Relaxed structures: SnSi3O8

One point defect at a time was put into SnSi3O8: O vacancy (next to 2 Si and 1 Sn); Si vacancy (site 1 of 2); Si vacancy (site 2 of 2). The perfect cell has 24 atoms. Its lattice was held, and the atoms relaxed.

SnSi3O8 (Cmmm), relaxed in LDA (SIESTA):
{"group": "Cmmm", "cell": {"a": 5.982, "b": 6.171, "c": 5.682}, "sites": [["O", "4i", 0, 0.3046, 0], ["O", "4j", 0, 0.3259, 0.5], ["O", "8o", 0.2051, 0, 0.2213], ["Si", "2a", 0, 0, 0], ["Si", "4l", 0, 0.5, 0.238], ["Sn", "2d", 0, 0, 0.5]]}

A neutral O vacancy (next to 2 Si and 1 Sn) in SnSi3O8 (Cmmm), 24-atom cell, relaxed in r2SCAN (VASP):
23
Lattice="6.0208 0 0 0 -6.212 0 -3.0104 3.106 -5.6575" pbc="T T T"
O -0.077 -1.926 -5.604
O 3.021 -1.226 -5.625
O 3.021 1.226 -5.625
O -0.077 1.926 -5.604
O 1.779 -3.106 -4.373
O -1.262 0 -4.391
O 1.201 0 -4.417
Si 0.11 -3.106 -4.267
Si 2.976 0 -4.258
Sn 3.449 -3.106 -3.078
O -0.011 -4.195 -2.821
O -0.011 -2.017 -2.821
O 2.953 -1.095 -2.81
Sn -0.014 0 -2.842
O 2.953 1.095 -2.81
Si 0.094 -3.106 -1.324
O 1.834 -3.106 -1.335
Si 2.938 0 -1.345
O 4.727 0 -1.271
O 4.278 -3.106 -1.239
O 1.165 0 -1.215
Si 2.974 -3.106 -0.058
Si 5.903 0 -0.016

A neutral O vacancy (next to 2 Si and 1 Sn) in SnSi3O8 (Cmmm), 24-atom cell, relaxed in PBEsol (VASP):
23
Lattice="6.0395 0 0 0 -6.2215 0 -3.0197 3.1108 -5.6733" pbc="T T T"
O -0.081 -1.928 -5.62
O 3.032 -1.229 -5.637
O 3.032 1.229 -5.637
O -0.081 1.928 -5.62
O 1.788 -3.111 -4.381
O -1.265 0 -4.404
O 1.203 0 -4.431
Si 0.111 -3.111 -4.281
Si 2.984 0 -4.266
Sn 3.474 -3.111 -3.089
Sn -0.014 0 -2.851
O -0.014 -4.201 -2.829
O -0.014 -2.021 -2.829
O 2.958 -1.098 -2.818
O 2.958 1.098 -2.818
Si 2.947 0 -1.351
Si 0.097 -3.111 -1.326
O 1.843 -3.111 -1.345
O 4.74 0 -1.276
O 4.294 -3.111 -1.239
O 1.167 0 -1.218
Si 2.981 -3.111 -0.059
Si 5.92 0 -0.016

A neutral O vacancy (next to 2 Si and 1 Sn) in SnSi3O8 (Cmmm), 24-atom cell, relaxed in LDA (SIESTA):
23
Lattice="5.9817 0 0 0 -6.1708 0 -2.9908 3.0854 -5.6817" pbc="T T T"
O -0.082 -1.907 -5.627
O 3.005 -1.228 -5.641
O 3.005 1.228 -5.641
O -0.082 1.907 -5.627
O 1.192 0 -4.451
O 1.774 -3.085 -4.393
O -1.261 0 -4.414
Si 0.105 -3.085 -4.292
Si 2.95 0 -4.27
Sn 3.488 -3.085 -3.112
Sn -0.009 0 -2.858
O -0.008 -4.164 -2.829
O -0.008 -2.007 -2.829
O 2.912 -1.092 -2.821
O 2.912 1.092 -2.821
Si 2.913 0 -1.351
Si 0.104 -3.085 -1.319
O 1.827 -3.085 -1.341
O 4.683 0 -1.278
O 4.267 -3.085 -1.235
O 1.152 0 -1.21
Si 2.952 -3.085 -0.064
Si 5.849 0 -0.021
